Relaxed structures: YZn

Hydrostatic pressure was applied to YZn. The atoms and the lattice relaxed at each pressure.

YZn (Pm-3m), at 2 GPa, relaxed in PBE (VASP):
{"group": "Pm-3m", "cell": {"a": 3.541}, "sites": [["Y", "1a", 0, 0, 0], ["Zn", "1b", 0.5, 0.5, 0.5]]}

YZn (Pm-3m), at 2 GPa, relaxed in r2SCAN (GPAW):
{"group": "Pm-3m", "cell": {"a": 3.53}, "sites": [["Y", "1a", 0, 0, 0], ["Zn", "1b", 0.5, 0.5, 0.5]]}

YZn (Pm-3m), at 4 GPa, relaxed in PBE (VASP):
{"group": "Pm-3m", "cell": {"a": 3.508}, "sites": [["Y", "1a", 0, 0, 0], ["Zn", "1b", 0.5, 0.5, 0.5]]}

YZn (Pm-3m), at 4 GPa, relaxed in r2SCAN (GPAW):
{"group": "Pm-3m", "cell": {"a": 3.5}, "sites": [["Y", "1a", 0, 0, 0], ["Zn", "1b", 0.5, 0.5, 0.5]]}

YZn (Pm-3m), at 6 GPa, relaxed in PBE (VASP):
{"group": "Pm-3m", "cell": {"a": 3.479}, "sites": [["Y", "1a", 0, 0, 0], ["Zn", "1b", 0.5, 0.5, 0.5]]}

YZn (Pm-3m), at 6 GPa, relaxed in r2SCAN (GPAW):
{"group": "Pm-3m", "cell": {"a": 3.472}, "sites": [["Y", "1a", 0, 0, 0], ["Zn", "1b", 0.5, 0.5, 0.5]]}
